Relaxed structures: HfCu4Zn

In HfCu4Zn, every Zn atom was replaced by Al or Ga. Each began in the structure of HfCu4Zn, and the atoms and the lattice relaxed within its symmetry.

HfCu4Zn (F-43m), relaxed in PBEsol+SOC (VASP):
{"group": "F-43m", "cell": {"a": 6.818}, "sites": [["Cu", "16e", 0.1246, 0.1246, 0.6247], ["Hf", "4a", 0, 0, 0], ["Zn", "4c", 0.25, 0.25, 0.25]]}

HfCu4Zn (F-43m), relaxed in MS-B86bl (VASP):
{"group": "F-43m", "cell": {"a": 6.842}, "sites": [["Cu", "16e", 0.1246, 0.1246, 0.6246], ["Hf", "4a", 0, 0, 0], ["Zn", "4c", 0.25, 0.25, 0.25]]}

HfCu4Zn (F-43m), relaxed in revTPSS (VASP):
{"group": "F-43m", "cell": {"a": 6.807}, "sites": [["Cu", "16e", 0.1246, 0.1246, 0.6246], ["Hf", "4a", 0, 0, 0], ["Zn", "4c", 0.25, 0.25, 0.25]]}

HfCu4Zn (F-43m), relaxed in HISS+SOC (our DFT code):
{"group": "F-43m", "cell": {"a": 6.897}, "sites": [["Cu", "16e", 0.1246, 0.1246, 0.6246], ["Hf", "4a", 0, 0, 0], ["Zn", "4c", 0.25, 0.25, 0.25]]}

HfCu4Zn (F-43m), relaxed in LDA (SIESTA):
{"group": "F-43m", "cell": {"a": 6.724}, "sites": [["Cu", "16e", 0.1246, 0.1246, 0.6246], ["Hf", "4a", 0, 0, 0], ["Zn", "4c", 0.25, 0.25, 0.25]]}

HfCu4Al (F-43m), relaxed in revTPSS (VASP):
{"group": "F-43m", "cell": {"a": 6.853}, "sites": [["Al", "4c", 0.25, 0.25, 0.25], ["Cu", "16e", 0.1249, 0.1249, 0.6249], ["Hf", "4a", 0, 0, 0]]}

HfCu4Al (F-43m), relaxed in HISS+SOC (our DFT code):
{"group": "F-43m", "cell": {"a": 6.929}, "sites": [["Al", "4c", 0.25, 0.25, 0.25], ["Cu", "16e", 0.1249, 0.1249, 0.6249], ["Hf", "4a", 0, 0, 0]]}

HfCu4Al (F-43m), relaxed in LDA (SIESTA):
{"group": "F-43m", "cell": {"a": 6.784}, "sites": [["Al", "4c", 0.25, 0.25, 0.25], ["Cu", "16e", 0.1249, 0.1249, 0.6249], ["Hf", "4a", 0, 0, 0]]}

HfCu4Ga (F-43m), relaxed in PBEsol (our DFT code):
{"group": "F-43m", "cell": {"a": 6.852}, "sites": [["Cu", "16e", 0.125, 0.125, 0.625], ["Ga", "4c", 0.25, 0.25, 0.25], ["Hf", "4a", 0, 0, 0]]}

HfCu4Ga (F-43m), relaxed in PBEsol+SOC (VASP):
{"group": "F-43m", "cell": {"a": 6.852}, "sites": [["Cu", "16e", 0.125, 0.125, 0.625], ["Ga", "4c", 0.25, 0.25, 0.25], ["Hf", "4a", 0, 0, 0]]}

HfCu4Ga (F-43m), relaxed in MS-B86bl (VASP):
{"group": "F-43m", "cell": {"a": 6.874}, "sites": [["Cu", "16e", 0.125, 0.125, 0.625], ["Ga", "4c", 0.25, 0.25, 0.25], ["Hf", "4a", 0, 0, 0]]}

HfCu4Ga (F-43m), relaxed in revTPSS (VASP):
{"group": "F-43m", "cell": {"a": 6.843}, "sites": [["Cu", "16e", 0.125, 0.125, 0.625], ["Ga", "4c", 0.25, 0.25, 0.25], ["Hf", "4a", 0, 0, 0]]}

HfCu4Ga (F-43m), relaxed in HSE06 (our DFT code):
{"group": "F-43m", "cell": {"a": 6.941}, "sites": [["Cu", "16e", 0.1251, 0.1251, 0.6251], ["Ga", "4c", 0.25, 0.25, 0.25], ["Hf", "4a", 0, 0, 0]]}

HfCu4Ga (F-43m), relaxed in HISS+SOC (our DFT code):
{"group": "F-43m", "cell": {"a": 6.92}, "sites": [["Cu", "16e", 0.1251, 0.1251, 0.6251], ["Ga", "4c", 0.25, 0.25, 0.25], ["Hf", "4a", 0, 0, 0]]}

HfCu4Ga (F-43m), relaxed in LDA (SIESTA):
{"group": "F-43m", "cell": {"a": 6.781}, "sites": [["Cu", "16e", 0.1251, 0.1251, 0.6251], ["Ga", "4c", 0.25, 0.25, 0.25], ["Hf", "4a", 0, 0, 0]]}
